TaTiAlMo5 (I4mm)

This crystal was derived from TaNb2Mo5 (I4/mmm) by replacing 50% of the Nb by Ti in an ordered pattern, then replacing Nb by Al.

The geometry is from r2SCAN (our DFT code, 500 eV cutoff) under symmetry constraints. Single-point runs followed with RPA@r2SCAN (VASP). Values from the hybrid HSE06 (our DFT code) and PBEsol (our DFT code) follow a separate relaxation.

Computing times, on virtual CPUs of a shared AMD EPYC server
Method | k-points | One run
r2SCAN (our DFT code) | 8×8×8 | 62 s on 1 CPU
r2SCAN (VASP) | 8×8×8 | not given
PBEsol (our DFT code) | 8×8×8 | 41 s on 1 CPU
r2SCAN+SOC (our DFT code) | 8×8×8 | 2.2 min on 4 CPUs
HSE06 (our DFT code) | 7×7×7 | 65 s on 6 CPUs
RPA@r2SCAN (VASP) | n/a | not given
One run is the wall time to compute the 8-atom cell from scratch, at fixed geometry with those k-points, plus any analysis of its bands, orbitals and charges, which differs between methods. The RPA's time for a cell covers about twenty starts of its program, on the primitive cell and several k-meshes, which count as one run.

The RPA's numerical error is about 5 meV per atom in a crystal with a clear gap and 15 in one without, or at times three times that, so it doesn't resolve smaller differences. HSE06 tends to make a metal's bands too wide and its moments too large, so a GGA is often nearer to measurement. The density of states is a broadened average over interpolated bands, and can be 20% or more from the value at the Fermi level itself.

data_TaTiAlMo5
_symmetry_space_group_name_H-M 'I4mm'
_symmetry_Int_Tables_number 107
_cell_length_a 4.446
_cell_length_b 4.446
_cell_length_c 12.825
_cell_angle_alpha 90
_cell_angle_beta 90
_cell_angle_gamma 90
loop_
_atom_site_label
_atom_site_fract_x
_atom_site_fract_y
_atom_site_fract_z
Ti1 0 0 0.2495
Al1 0 0 0.7506
Mo1 0 0 0.4992
Mo2 0 0.5 0.1217
Mo3 0 0.5 0.3785
Ta1 0 0 0.0003

Property | Method and value
Formation energy (eV/atom) | r2SCAN gives −0.068, HSE06 gives −0.035, PBEsol gives −0.069, RPA@r2SCAN gives −0.061
Volume per atom (Å³) | r2SCAN gives 15.84, HSE06 gives 15.69, PBEsol gives 15.52
Density of states at E_F (states/eV per atom) | r2SCAN gives 0.87, HSE06 gives 0.67, PBEsol gives 0.88

It has no band gap in r2SCAN, and the states at the Fermi level are mainly Mo d. It has none in HSE06 either.

At 0 K, the machine-learned potential PET-OMat-S finds no imaginary vibration in a supercell of 32 atoms.